Eu2Fe17B3 (R-3m)

The starting structure is that of Y2Fe17C3 (R-3m), with Y replaced by Eu, and C replaced by B.

VASP relaxed the atoms and the lattice in PBE+U, with PBE PAW potentials (B, Fe_pv, Eu), a 520 eV cutoff, Gaussian smearing of 0.1 eV, U = 6 eV on Eu f and 4×4×4 k-points along the computed cell's own vectors. The spins are collinear and spin–orbit coupling is left out, so no moment has an orbital part. An atom's moment is the part within a sphere round it, so the atoms' moments needn't add up to the cell's. In a test, such moments on V to Ni lay typically 0.2 to 0.4 μB from measured ordered moments.

Computing times, on virtual CPUs of a shared Intel Xeon server
Method | k-points | Work | Runs | Total CPU time
PBE+U (VASP) | 4×4×4 | 1 cell of 22 atoms, relaxed | 3 | 19 h
A total includes any relaxation, mostly from another method's geometry, and further runs for band edges, spin states, other properties or references, whose cells and meshes can differ.

The PBE+U formation energy is against the pure elements, each relaxed by the same method, and has no fitted corrections. In a test on known compounds, such values lay typically 0.05 eV per atom from measured enthalpies, and over 0.18 in one case of ten.

The crystal is trigonal, R-3m (No. 166, hexagonal axes), with a = 8.836 Å, c = 12.468 Å. These and the sites are of the conventional cell, and the computed one has 22 atoms.

Element | Site | Position | Spin moment in PBE+U (μB)
B | 9e | 0, 1/2, 0 | −0.21
Fe | 9d | 0, 1/2, 1/2 | 2.48
Fe | 18f | 0, 0.2795, 0 | 1.94
Fe | 18h | 0.1611, 0.3222, 0.1756 | 2.24
Fe | 6c | 0, 0, 0.0964 | 2.73
Eu | 6c | 0, 0, 0.3470 | −6.73

Property | Method and value
Net spin moment of the 22-atom cell | PBE+U gives 21.82 μB
Formation energy | PBE+U gives 0.051 eV/atom
Volume | PBE+U gives 12.77 Å³ per atom

In PBE+U the state given has antiparallel spins that don't cancel, and no gap or one of under 0.1 eV. Its spins started with sizes of 3 μB on Fe and 7 μB on Eu. The crystal was relaxed from a start with the spin of Eu opposed to those of the 3d metals. No other order was tried, so the true one is left open. The relaxation kept the symmetry of the atoms and their starting spins. Any distortions of under 0.02 Å were then averaged out.

As the formation energy is positive, the crystal is unstable against its elements in this method.